NiAgSe2S2 (P2/m)

NiAgSe2S2 was modelled from NiCuSe2S2 (P2/m; itself made from CuS2 by substitution) by replacing Cu by Ag.

PBEsol: plane-wave DFT (VASP), gave the structure
PET-OMat-S: machine-learned potential, relaxed for itself

Computing times, on virtual CPUs of a shared server
Method | k-points | One run
PBEsol (VASP) | 8×11×7 | not given
r2SCAN (GPAW) | 8×11×7 | 4.5 min on 8 CPUs
PET-OMat-S | n/a | under 1 s on 1 CPU
One run is the wall time to compute the 6-atom cell from scratch, at fixed geometry with those k-points, plus any analysis of its bands, orbitals and charges, which differs between methods.

The density of states is a broadened average over interpolated bands, and can be 20% or more from the value at the Fermi level itself. The properties listed below are for a state with no moment on Ni. The formation energy's elemental references include the S8 molecule.

The crystal is monoclinic (P2/m). Its primitive cell in POSCAR format:
NiAgSe2S2
1.0
0 4.9786 0.0013
-3.7303 0 0
0 0.0659 5.8988
S Ni Ag Se
2 1 1 2
Direct
0.3518 0.5 0.8795
0.6482 0.5 0.1205
0.5 0.5 0.5
0 0 0
0.2127 0 0.4029
0.7873 0 0.5971

At 0 K, PET-OMat-S finds no imaginary vibration in a supercell of 48 atoms.

Property | PBEsol | PET-OMat-S
Formation energy (eV/atom) | −0.162 | −0.121
Volume per atom (Å³) | 18.26 | 19.33
Bulk modulus (GPa) | n/a | 72
Density of states at E_F (states/eV per atom) | 0.53 | n/a

It has no band gap in PBEsol, and the states at the Fermi level are mainly Ni d and S p.